Relaxed structures: ZrPtS2Se2

In ZrPtS2Se2, one S atom in 8 (next to 3 Zr) was replaced by Cl, As or Br. All runs used one cell of 24 atoms, in which the atoms and the lattice relaxed.

Cl substituting for S (next to 3 Zr) in ZrPtS2Se2 (P3m1), 1 in 8, relaxed in r2SCAN+D3(BJ) (VASP):
{"group": "P3m1", "cell": {"a": 7.312, "c": 11.4}, "sites": [["Cl", "1a", 0, 0, 0.1369], ["Pt", "1b", "1/3", "2/3", 0.5062], ["Pt", "3d", 0.3334, 0.1667, 0.5065], ["S", "1a", 0, 0, 0.611], ["S", "3d", 0.0003, 0.5002, 0.6107], ["S", "3d", 0.501, 0.002, 0.1301], ["Se", "1c", "2/3", "1/3", 0.3907], ["Se", "1c", "2/3", "1/3", 0.8544], ["Se", "3d", 0.1655, 0.331, 0.8603], ["Se", "3d", 0.1666, 0.3331, 0.3911], ["Zr", "1b", "1/3", "2/3", 0.0036], ["Zr", "3d", 0.3433, 0.1717, 0.0002]]}

Cl substituting for S (next to 3 Zr) in ZrPtS2Se2 (P3m1), 1 in 8, relaxed in rev-vdW-DF2 (VASP):
{"group": "P3m1", "cell": {"a": 7.327, "c": 11.291}, "sites": [["Cl", "1a", 0, 0, 0.1382], ["Pt", "1b", "1/3", "2/3", 0.5073], ["Pt", "3d", 0.3334, 0.1667, 0.5076], ["S", "1a", 0, 0, 0.6141], ["S", "3d", 0.0003, 0.5001, 0.6138], ["S", "3d", 0.501, 0.002, 0.1319], ["Se", "1c", "2/3", "1/3", 0.3887], ["Se", "1c", "2/3", "1/3", 0.8509], ["Se", "3d", 0.1655, 0.3311, 0.8567], ["Se", "3d", 0.1666, 0.3332, 0.3893], ["Zr", "1b", "1/3", "2/3", 0.0033], ["Zr", "3d", 0.3433, 0.1717, 0.9999]]}

As substituting for S (next to 3 Zr) in ZrPtS2Se2 (P3m1), 1 in 8, relaxed in r2SCAN+D3(BJ) (VASP):
{"group": "P3m1", "cell": {"a": 7.359, "c": 10.959}, "sites": [["As", "1a", 0, 0, 0.1532], ["Pt", "1b", "1/3", "2/3", 0.5043], ["Pt", "3d", 0.3333, 0.1667, 0.5031], ["S", "1a", 0, 0, 0.6102], ["S", "3d", 0.002, 0.501, 0.1351], ["S", "3d", 0.5005, 0.001, 0.6105], ["Se", "1c", "2/3", "1/3", 0.3845], ["Se", "1c", "2/3", "1/3", 0.856], ["Se", "3d", 0.1664, 0.3328, 0.3842], ["Se", "3d", 0.1664, 0.3329, 0.8566], ["Zr", "1b", "1/3", "2/3", 0.0057], ["Zr", "3d", 0.3332, 0.1666, 0.0059]]}

As substituting for S (next to 3 Zr) in ZrPtS2Se2 (P3m1), 1 in 8, relaxed in rev-vdW-DF2 (VASP):
{"group": "P3m1", "cell": {"a": 7.371, "c": 10.88}, "sites": [["As", "1a", 0, 0, 0.1565], ["Pt", "1b", "1/3", "2/3", 0.5053], ["Pt", "3d", 0.3333, "1/6", 0.5038], ["S", "1a", 0, 0, 0.6128], ["S", "3d", 0.0021, 0.501, 0.1369], ["S", "3d", 0.5006, 0.0011, 0.6132], ["Se", "1c", "2/3", "1/3", 0.3823], ["Se", "1c", "2/3", "1/3", 0.8528], ["Se", "3d", 0.1664, 0.3327, 0.3818], ["Se", "3d", 0.1664, 0.3328, 0.8535], ["Zr", "1b", "1/3", "2/3", 0.0056], ["Zr", "3d", 0.3337, 0.1669, 0.0057]]}

Br substituting for S (next to 3 Zr) in ZrPtS2Se2 (P3m1), 1 in 8, relaxed in r2SCAN+D3(BJ) (VASP):
{"group": "P3m1", "cell": {"a": 7.326, "c": 11.485}, "sites": [["Br", "1a", 0, 0, 0.1482], ["Pt", "1b", "1/3", "2/3", 0.5089], ["Pt", "3d", 0.3335, 0.1668, 0.5078], ["S", "1a", 0, 0, 0.6112], ["S", "3d", 0.5003, 0.0006, 0.6114], ["S", "3d", 0.501, 0.002, 0.126], ["Se", "1c", "2/3", "1/3", 0.3928], ["Se", "1c", "2/3", "1/3", 0.8515], ["Se", "3d", 0.1655, 0.331, 0.859], ["Se", "3d", 0.1674, 0.3348, 0.3942], ["Zr", "1b", "1/3", "2/3", 0.0011], ["Zr", "3d", 0.345, 0.1725, 0.997]]}

Br substituting for S (next to 3 Zr) in ZrPtS2Se2 (P3m1), 1 in 8, relaxed in rev-vdW-DF2 (VASP):
{"group": "P3m1", "cell": {"a": 7.342, "c": 11.369}, "sites": [["Br", "1a", 0, 0, 0.1496], ["Pt", "1b", "1/3", "2/3", 0.5103], ["Pt", "3d", 0.3336, 0.1668, 0.5089], ["S", "1a", 0, 0, 0.6144], ["S", "3d", 0.5004, 0.0007, 0.6147], ["S", "3d", 0.501, 0.002, 0.1277], ["Se", "1c", "2/3", "1/3", 0.3908], ["Se", "1c", "2/3", "1/3", 0.8477], ["Se", "3d", 0.1655, 0.331, 0.8553], ["Se", "3d", 0.1676, 0.3352, 0.3925], ["Zr", "1b", "1/3", "2/3", 0.0007], ["Zr", "3d", 0.3452, 0.1726, 0.9964]]}
